Relaxed structures: Li3Al2GaO6

One point defect at a time was put into Li3Al2GaO6: Li vacancy (site 1 of 2); O vacancy (site 2 of 2); Ga-on-Al antisite. The perfect cell has 48 atoms. Its lattice was held, and the atoms relaxed.

A neutral Li vacancy (site 1 of 2) in Li3Al2GaO6 (C2/m), 48-atom cell, spin-polarized, relaxed in r2SCAN:
{"group": "C2", "cell": {"a": 12.542, "b": 8.507, "c": 9.641, "beta": 129.48}, "sites": [["Al", "4c", 0.1233, 0.4999, 0.8754], ["Al", "4c", 0.1234, 0.9987, 0.3713], ["Al", "4c", 0.1254, 0.1656, 0.877], ["Al", "4c", 0.1255, 0.6664, 0.3772], ["Ga", "4c", 0.1236, 0.8348, 0.8774], ["Ga", "4c", 0.1261, 0.3342, 0.3774], ["Li", "2a", 0, 0.324, 0], ["Li", "2a", 0, 0.6758, 0], ["Li", "2b", 0, 0.1663, 0.5], ["Li", "2b", 0, 0.5012, 0.5], ["Li", "2b", 0, 0.8319, 0.5], ["Li", "4c", 0.2409, 0.8405, 0.2393], ["Li", "4c", 0.2433, 0.1625, 0.2414], ["Li", "4c", 0.2495, 0.4995, 0.2501], ["O", "4c", 0.0571, 0.6614, 0.6981], ["O", "4c", 0.0579, 0.0049, 0.6995], ["O", "4c", 0.0581, 0.1651, 0.2027], ["O", "4c", 0.0583, 0.5049, 0.2001], ["O", "4c", 0.0646, 0.333, 0.7053], ["O", "4c", 0.0667, 0.8293, 0.2111], ["O", "4c", 0.1844, 0.332, 0.0447], ["O", "4c", 0.1854, 0.8339, 0.5457], ["O", "4c", 0.1915, 0.6632, 0.0524], ["O", "4c", 0.1923, 0.1603, 0.5503], ["O", "4c", 0.1935, 0.5047, 0.5539], ["O", "4c", 0.1983, 0.0052, 0.0524]]}

A neutral Li vacancy (site 1 of 2) in Li3Al2GaO6 (C2/m), 48-atom cell, spin-polarized, relaxed in PBEsol:
{"group": "C2", "cell": {"a": 12.567, "b": 8.522, "c": 9.66, "beta": 129.49}, "sites": [["Al", "4c", 0.1233, 0.4998, 0.8752], ["Al", "4c", 0.1235, 0.9992, 0.3713], ["Al", "4c", 0.1248, 0.1659, 0.8764], ["Al", "4c", 0.1257, 0.6664, 0.3772], ["Ga", "4c", 0.1236, 0.835, 0.8775], ["Ga", "4c", 0.1257, 0.3337, 0.377], ["Li", "2a", 0, 0.3216, 0], ["Li", "2a", 0, 0.6758, 0], ["Li", "2b", 0, 0.167, 0.5], ["Li", "2b", 0, 0.5, 0.5], ["Li", "2b", 0, 0.8319, 0.5], ["Li", "4c", 0.2421, 0.84, 0.2406], ["Li", "4c", 0.2428, 0.163, 0.2412], ["Li", "4c", 0.2494, 0.4992, 0.2501], ["O", "4c", 0.0572, 0.6615, 0.6978], ["O", "4c", 0.0579, 0.0051, 0.6988], ["O", "4c", 0.0582, 0.5051, 0.1996], ["O", "4c", 0.0584, 0.1651, 0.2026], ["O", "4c", 0.0651, 0.3334, 0.7047], ["O", "4c", 0.0667, 0.8294, 0.2106], ["O", "4c", 0.1843, 0.3321, 0.045], ["O", "4c", 0.1853, 0.8339, 0.5459], ["O", "4c", 0.1916, 0.6631, 0.0529], ["O", "4c", 0.1926, 0.1602, 0.5515], ["O", "4c", 0.1933, 0.5048, 0.5541], ["O", "4c", 0.1981, 0.0056, 0.0526]]}

A neutral O vacancy (site 2 of 2) in Li3Al2GaO6 (C2/m), 48-atom cell, relaxed in r2SCAN:
47
Lattice="-1.4182 -5.73 -4.7507 -5.6714 1.6368 -4.7507 7.0885 -0.8187 -4.7499" pbc="T T T"
Ga -0.007 -3.278 -11.873
O -0.004 -4.972 -10.855
O 2.759 -4.927 -10.858
O -1.472 -2.429 -10.855
O 1.455 -2.434 -10.842
Li -4.263 -4.083 -9.538
Li -1.413 -4.09 -9.492
Li 2.782 -1.668 -9.479
Li 1.409 -4.043 -9.436
Li -2.802 -1.758 -9.446
Li 0.039 -1.67 -9.436
O 4.207 -5.756 -8.174
O 1.408 -5.69 -8.179
O -5.629 -3.279 -8.181
O -0.054 -3.305 -8.165
O 2.903 -3.332 -8.201
O -2.848 -3.242 -8.161
O -1.389 -0.847 -8.179
O 1.402 -0.731 -8.201
Al 4.272 -2.501 -7.202
Al 2.805 0.039 -7.202
Ga -2.846 -4.917 -7.127
Al 0.008 -4.869 -7.139
Al 2.821 -4.912 -7.148
Al -4.252 -2.457 -7.126
Al -1.378 -2.47 -7.139
Ga -2.845 -0.006 -7.132
Al -0.008 -0.012 -7.148
Ga 1.654 -2.319 -6.84
O 1.422 -4.166 -6.082
O -1.387 -4.075 -6.079
O -2.838 -1.7 -6.103
O 5.619 -1.695 -6.107
O -0.061 -1.597 -6.082
O -4.309 0.848 -6.103
O -1.381 0.84 -6.101
Li -1.411 -5.727 -4.772
Li -2.83 -3.269 -4.772
Li -1.414 -0.832 -4.787
Li -0.006 -3.278 -4.75
Li 4.317 -0.782 -4.724
Li 1.33 -0.729 -4.696
O 1.371 -2.483 -3.42
O -1.4 -2.417 -3.43
O -2.918 -0.047 -3.407
O 0.022 -0.027 -3.41
Al 0 -1.636 -2.375

A neutral O vacancy (site 2 of 2) in Li3Al2GaO6 (C2/m), 48-atom cell, relaxed in PBEsol:
47
Lattice="-1.4211 -5.7404 -4.7608 -5.6819 1.6395 -4.7608 7.1011 -0.8201 -4.7595" pbc="T T T"
Ga -0.007 -3.284 -11.898
O -0.003 -4.983 -10.87
O 2.763 -4.937 -10.876
O -1.476 -2.432 -10.87
O 1.458 -2.438 -10.86
Li -4.27 -4.095 -9.556
Li -1.416 -4.097 -9.51
Li 1.414 -4.053 -9.459
Li -2.814 -1.755 -9.469
Li 0.038 -1.669 -9.459
Li 2.79 -1.669 -9.501
O 4.215 -5.767 -8.194
O 1.411 -5.701 -8.201
O -5.638 -3.285 -8.203
O -0.04 -3.303 -8.175
O 2.91 -3.342 -8.226
O -2.85 -3.248 -8.183
O -1.391 -0.848 -8.201
O 1.401 -0.729 -8.226
Al 0.009 -4.881 -7.151
Al 2.827 -4.921 -7.161
Al -1.382 -2.472 -7.151
Al 4.276 -2.505 -7.214
Al -0.008 -0.012 -7.161
Al 2.809 0.036 -7.214
Ga -2.851 -4.926 -7.141
Al -4.261 -2.462 -7.141
Ga -2.85 -0.006 -7.147
Ga 1.642 -2.332 -6.875
O 1.425 -4.179 -6.086
O -1.388 -4.082 -6.086
O -2.845 -1.703 -6.111
O 5.629 -1.699 -6.115
O -0.066 -1.596 -6.086
O -4.318 0.848 -6.111
O -1.383 0.842 -6.107
Li -1.415 -5.735 -4.781
Li -2.833 -3.278 -4.781
Li -0.005 -3.283 -4.76
Li -1.42 -0.829 -4.795
Li 4.32 -0.786 -4.735
Li 1.335 -0.739 -4.708
O 1.373 -2.487 -3.435
O -1.403 -2.419 -3.442
O -2.923 -0.048 -3.421
O 0.024 -0.024 -3.422
Al -0.001 -1.638 -2.381

A neutral Ga-on-Al antisite in Li3Al2GaO6 (C2/m), 48-atom cell, relaxed in r2SCAN:
48
Lattice="-1.4182 -5.73 -4.7507 -5.6714 1.6368 -4.7507 7.0885 -0.8187 -4.7499" pbc="T T T"
Ga -0.004 -3.27 -11.876
O -0.048 -4.938 -10.817
O 2.838 -4.859 -10.818
O -1.461 -2.436 -10.843
O 1.463 -2.431 -10.833
Li -4.251 -4.079 -9.511
Li -1.423 -4.089 -9.5
Li 1.424 -4.091 -9.493
Li -2.829 -1.649 -9.5
Li -0.01 -1.633 -9.501
O 4.208 -5.758 -8.169
O 1.417 -5.679 -8.166
O -0.048 -3.303 -8.165
O 2.878 -3.298 -8.163
O -5.625 -3.247 -8.186
O -2.835 -3.224 -8.164
O -1.383 -0.844 -8.16
O 1.37 -0.795 -8.184
Ga -2.824 -4.911 -7.127
Al 0 -4.913 -7.126
Al 2.834 -4.912 -7.13
Al -1.419 -2.455 -7.126
Ga 1.411 -2.466 -7.124
Al 4.259 -2.467 -7.125
Al -4.245 -2.442 -7.127
Ga -2.839 0.004 -7.126
Al -0.017 -0.001 -7.125
Ga 2.836 -0.001 -7.125
O -1.37 -4.066 -6.086
O 1.416 -4.148 -6.094
O -2.832 -1.68 -6.092
O 2.88 -1.665 -6.06
O 5.67 -1.687 -6.088
O -0.045 -1.613 -6.087
O -4.298 0.844 -6.086
O -1.383 0.846 -6.088
Li -2.835 -3.264 -4.751
Li -0.002 -3.269 -4.751
Li -4.25 -0.83 -4.757
Li -1.412 -0.831 -4.752
Li 1.403 -0.814 -4.74
Li 4.261 -0.827 -4.743
O 1.376 -2.472 -3.413
O -1.414 -2.409 -3.408
O -2.835 -0.053 -3.441
O 0.048 -0.026 -3.407
Al 0 -1.637 -2.371
Li -0.006 -0.005 -0.008

A neutral Ga-on-Al antisite in Li3Al2GaO6 (C2/m), 48-atom cell, relaxed in PBEsol:
48
Lattice="-1.4211 -5.7404 -4.7608 -5.6819 1.6395 -4.7608 7.1011 -0.8201 -4.7595" pbc="T T T"
Ga -0.004 -3.276 -11.901
O -1.465 -2.44 -10.86
O -0.05 -4.948 -10.834
O 2.842 -4.868 -10.835
O 1.466 -2.435 -10.85
Li -4.259 -4.09 -9.531
Li -1.427 -4.096 -9.519
Li 1.424 -4.096 -9.513
Li -2.837 -1.652 -9.519
Li -0.011 -1.639 -9.522
O 4.215 -5.768 -8.191
O 1.42 -5.689 -8.188
O -5.635 -3.252 -8.209
O -0.049 -3.309 -8.188
O 2.884 -3.305 -8.185
O -2.84 -3.229 -8.187
O -1.385 -0.846 -8.182
O 1.372 -0.797 -8.206
Ga -2.83 -4.92 -7.142
Al 0 -4.922 -7.141
Al 2.839 -4.921 -7.145
Al -1.422 -2.46 -7.141
Ga 1.413 -2.47 -7.139
Al 4.267 -2.472 -7.14
Al -4.253 -2.447 -7.142
Ga -2.844 0.004 -7.141
Al -0.017 -0.001 -7.14
Ga 2.84 -0.001 -7.14
O 1.418 -4.156 -6.101
O -1.372 -4.073 -6.094
O -2.838 -1.684 -6.099
O 2.886 -1.668 -6.067
O 5.679 -1.691 -6.095
O -0.046 -1.616 -6.095
O -4.307 0.845 -6.093
O -1.385 0.848 -6.095
Li -2.838 -3.271 -4.76
Li -0.002 -3.273 -4.762
Li -4.259 -0.831 -4.767
Li -1.414 -0.83 -4.763
Li 1.408 -0.817 -4.75
Li 4.268 -0.828 -4.753
O -2.84 -0.054 -3.454
O 1.377 -2.477 -3.425
O -1.417 -2.412 -3.421
O 0.048 -0.027 -3.419
Al 0 -1.64 -2.376
Li -0.007 -0.002 -0.007
